Relaxed structures: TaMnPt2

Films of TaMnPt2 with (100) faces were cut to different thicknesses. Each has the bulk's composition, and bare surfaces. Indices refer to the conventional cell of the ordered crystal (I4/mmm). On the tetragonal axes of the simpler crystal in which Mn and Ta aren't told apart, (100) is of the type {110}. The in-plane lattice was held at the bulk's, and all atoms relaxed.

The (100) surface of TaMnPt2 (I4/mmm), 3.9 Å film, spin-polarized, relaxed in PBEsol:
8
Lattice="7.8939 0 0 0 3.8599 0 0 0 14.9299" pbc="T T F"
Mn 0 1.93 6.243
Pt 2.155 0 6.535
Pt 5.739 0 6.535
Ta 3.947 1.93 6.737
Ta 0 0 8.193
Pt 1.792 1.93 8.395
Pt 6.102 1.93 8.395
Mn 3.947 0 8.687

The (100) surface of TaMnPt2 (I4/mmm), 5.8 Å film, spin-polarized, relaxed in PBEsol:
12
Lattice="7.8939 0 0 0 3.8599 0 0 0 16.8598" pbc="T T F"
Mn 0 1.93 6.316
Pt 2.054 0 6.547
Pt 5.84 0 6.547
Ta 3.947 1.93 6.615
Ta 0 0 8.43
Mn 3.947 0 8.43
Pt 1.955 1.93 8.43
Pt 5.939 1.93 8.43
Ta 3.947 1.93 10.245
Pt 2.054 0 10.313
Pt 5.84 0 10.313
Mn 0 1.93 10.544

The (100) surface of TaMnPt2 (I4/mmm), 7.7 Å film, spin-polarized, relaxed in PBEsol:
16
Lattice="7.8939 0 0 0 3.8599 0 0 0 18.7898" pbc="T T F"
Mn 0 1.93 6.254
Pt 2.014 0 6.565
Pt 5.88 0 6.565
Ta 3.947 1.93 6.624
Ta 0 0 8.438
Mn 3.947 0 8.381
Pt 1.957 1.93 8.449
Pt 5.937 1.93 8.449
Pt 1.99 0 10.341
Pt 5.904 0 10.341
Mn 0 1.93 10.409
Ta 3.947 1.93 10.352
Ta 0 0 12.165
Pt 1.933 1.93 12.225
Pt 5.961 1.93 12.225
Mn 3.947 0 12.536
